Relaxed structures: Ca3Cu8Ga3

One point defect at a time was put into Ca3Cu8Ga3: Ca vacancy (4-fold site); Cu-on-Ca antisite (15-fold site). The perfect cell has 28 atoms. Its lattice was held, and the atoms relaxed.

Ca3Cu8Ga3 (P-1), relaxed in PBEsol:
{"group": "P-1", "cell": {"a": 4.182, "b": 7.744, "c": 7.902, "alpha": 68.13, "beta": 74.65, "gamma": 74.33}, "sites": [["Ca", "1a", 0, 0, 0], ["Ca", "2i", 0.3051, 0.7073, 0.6824], ["Cu", "2i", 0.1205, 0.155, 0.6036], ["Cu", "2i", 0.1218, 0.5943, 0.1626], ["Cu", "2i", 0.3281, 0.0284, 0.3153], ["Cu", "2i", 0.499, 0.2965, 0.7051], ["Ga", "1g", 0, 0.5, 0.5], ["Ga", "2i", 0.3255, 0.3267, 0.0227]]}

A neutral Ca vacancy (4-fold site) in Ca3Cu8Ga3 (P-1), 28-atom cell, relaxed in PBEsol (doubtful: the result may have an error that comes from the set-up or the analysis):
27
Lattice="7.4561 2.0912 -0.0077 -2.4782 -2.0912 -7.2064 0 8.365 0" pbc="T T T"
Ga 0.022 -0.009 -7.031
Ga -0.05 4.197 -7.028
Cu 2.557 -0.001 -6.072
Cu 2.337 4.184 -6.059
Cu 3.509 2.135 -5.078
Cu 3.483 6.235 -5.07
Ca 0.519 2.057 -4.933
Cu -1.476 4.163 -4.894
Ca 0.478 6.307 -4.935
Cu -1.458 0.023 -4.832
Cu 4.754 8.366 -4.569
Cu 4.806 4.19 -4.325
Ga 2.489 0 -3.607
Ga 2.489 4.182 -3.607
Cu 0.172 4.175 -2.889
Cu 0.224 -0.001 -2.645
Cu 6.436 8.342 -2.382
Ca 4.5 2.058 -2.279
Cu 6.454 4.202 -2.32
Ca 4.459 6.308 -2.281
Cu 1.495 2.13 -2.145
Cu 1.469 6.23 -2.136
Cu 2.64 4.181 -1.155
Cu 2.421 8.366 -1.142
Ga 5.027 4.168 -0.186
Ga 4.956 8.374 -0.183
Ca 0 4.182 0

A neutral Cu-on-Ca antisite (15-fold site) in Ca3Cu8Ga3 (P-1), 28-atom cell, relaxed in PBEsol:
28
Lattice="7.4561 2.0912 -0.0077 -2.4782 -2.0912 -7.2064 0 8.365 0" pbc="T T T"
Ca -2.459 -2.04 -7.152
Ga 2.11 2.139 -7.179
Ca 4.984 4.204 -7.155
Ga -0.037 0.14 -6.983
Ga 0.055 4.084 -6.94
Cu 2.288 -0.005 -6.056
Cu 2.395 4.249 -6.011
Cu 3.609 6.432 -5.164
Cu 3.542 1.996 -5.114
Ca 0.525 6.292 -4.873
Cu -1.394 0.24 -4.84
Cu 0.852 1.673 -4.828
Cu -1.341 3.992 -4.812
Cu 4.481 4.237 -4.435
Cu 4.977 8.399 -4.279
Ga 2.25 3.687 -3.72
Ga 2.574 0.064 -3.594
Cu -0.895 2.142 -3.176
Cu 0.214 0.005 -2.876
Cu 0.165 4.271 -2.758
Ca 4.462 6.219 -2.291
Ca 4.56 2.208 -2.238
Cu 6.45 8.411 -2.205
Cu 1.385 2.045 -2.097
Cu 1.42 6.383 -1.983
Cu 2.479 4.218 -1.346
Cu 2.658 8.409 -1.12
Ga 4.969 8.379 -0.177
